Relaxed structures: CoNi3

In CoNi3, every Ni atom was replaced by Al, Cu or Pd. Each began in the structure of CoNi3, and the atoms and the lattice relaxed within its symmetry.

CoAl3 (P4/mmm), unstable to distortion according to a learned potential, relaxed in PBEsol (VASP):
{"group": "P4/mmm", "cell": {"a": 3.116, "c": 5.522}, "sites": [["Al", "1d", 0.5, 0.5, 0.5], ["Al", "2g", 0, 0, 0.2278], ["Co", "1c", 0.5, 0.5, 0]]}

CoPd3 (P4/mmm), spin-polarized, unstable to distortion according to a learned potential, relaxed in PBEsol (VASP):
{"group": "P4/mmm", "cell": {"a": 3.138, "c": 5.624}, "sites": [["Co", "1c", 0.5, 0.5, 0], ["Pd", "1d", 0.5, 0.5, 0.5], ["Pd", "2g", 0, 0, 0.2343]]}

CoPd3 (P4/mmm), held on the lattice of CoNi3, spin-polarized, relaxed in PBEsol (VASP):
{"group": "P4/mmm", "cell": {"a": 2.883, "c": 5.063}, "sites": [["Co", "1c", 0.5, 0.5, 0], ["Pd", "1d", 0.5, 0.5, 0.5], ["Pd", "2g", 0, 0, 0.2361]]}
